Crystal record: Pb5SnSe4S2 (P2/m)

Pb5SnSe4S2 was modelled from Pb5SnS6 (P2/m; itself made from PbS by substitution) by replacing 66.7% of the S by Se in an ordered pattern.

Method
The geometry is from HSE06 (VASP, 450 eV cutoff) under symmetry constraints. Single-point runs followed with LAK (VASP). Values from r2SCAN (VASP) and the machine-learned potential PET-OMat-S follow a separate relaxation.

Computing times, on virtual CPUs of a shared Intel Xeon server
Method | k-points | One run
HSE06 (VASP) | 2×3×2 | 5.1 min on 12 CPUs
r2SCAN (VASP) | 4×6×3 | 3.4 min on 4 CPUs
LAK (VASP) | 4×6×3 | 8.5 min on 1 CPU
r2SCAN-L (VASP) | 4×6×3 | 4.3 min on 2 CPUs
PET-OMat-S | n/a | under 1 s on 1 CPU
One run is the wall time to compute the 12-atom cell from scratch, at fixed geometry with those k-points, plus any analysis of its bands, orbitals and charges, which differs between methods. Semilocal runs correct the energies, forces and stresses of HSE06 (VASP) for a coarse k-mesh, and a single run's time leaves them out.

Spin-orbit coupling is left out of the properties listed below, though the crystal holds Pb. The formation energy's elemental references include the S8 molecule. The HSE06 k-mesh is coarse, which can put its gap about 0.1 eV off.

Properties
Property | HSE06 | r2SCAN | PET-OMat-S | LAK
Band gap (eV) | 0.45 | 0.30 | n/a | 0.59
Formation energy (eV/atom) | −0.545 | −0.622 | −0.530 | n/a
Volume per atom (Å³) | 28.08 | 28.20 | 28.70 | n/a
Bulk modulus (GPa) | n/a | n/a | 48 | n/a

PBEsol in the program GPAW disagrees on the band gap, giving 0.00 eV. Local-orbital LDA in the program GPAW disagrees on the band gap, giving 0.04 eV.

Stability
At 0 K, PET-OMat-S finds it unstable, with imaginary vibration at the zone centre (down to 63i cm⁻¹). Its HSE06 energy of mixing from Pb5SnS6 and Pb5SnSe6 in the P2/m structure is +10 meV/atom.

Structure
The crystal is monoclinic (P2/m). Its primitive cell in fractional coordinates:
a, b, c = 7.444, 4.298, 10.533 Å; α, β, γ = 90°, 89.96°, 90°
S 0.6626 0 0.1588
S 0.3374 0 0.8412
Se 0 0 0.5
Se 0.1707 0.5 0.1644
Se 0.5 0.5 0.5
Se 0.8293 0.5 0.8356
Sn 0.5 0.5 0
Pb 0 0 0
Pb 0.339 0 0.33
Pb 0.661 0 0.67
Pb 0.8284 0.5 0.3257
Pb 0.1716 0.5 0.6743

Sn has 4 S at 2.98 and 2 Se at 3.00 Å.